TiTaIr4 (F-43m)

This crystal was modelled from TiTaCo4 (F-43m; itself made from TiCo2 by substitution) by replacing Co by Ni, then replacing Ni by Ir.

We optimised the atoms and lattice with plane-wave PBE in Quantum ESPRESSO, keeping the symmetry. For comparison we relaxed it with the machine-learned potential MACE-MPA-0.

Computing times, on virtual CPUs of a shared server
Method | k-points | One run
PBE (Quantum ESPRESSO) | 10×10×10 | 3.6 min on 8 CPUs
rSCAN (VASP) | 10×10×10 | not given
MACE-MPA-0 | n/a | under 1 s on 1 CPU
One run is the wall time to compute the 6-atom cell from scratch, at fixed geometry with those k-points, plus any analysis of its bands, orbitals and charges, which differs between methods.

A machine-learned potential finds that this structure, once disturbed, distorts and gains at least 201 meV per atom. The density of states is a broadened average over interpolated bands, and can be 20% or more from the value at the Fermi level itself.

The crystal is cubic, F-43m (No. 216), with a = 7.278 Å. Its sites are Ti 4d (1/4, 1/4, 3/4); Ir 16e (0.125, 0.125, 0.375); Ta 4a (0, 0, 0).

Method | Formation energy (eV/atom) | Volume per atom (Å³) | Bulk modulus (GPa) | Density of states at E_F (states/eV per atom)
PBE | −0.294 | 16.06 | n/a | 1.33
MACE-MPA-0 | −0.316 | 15.97 | 272 | n/a

It has no band gap in PBE, and the states at the Fermi level are mainly Ir d and Ti d.

At 0 K, MACE-MPA-0 finds it unstable, with imaginary vibration at the zone centre (down to 91i cm⁻¹).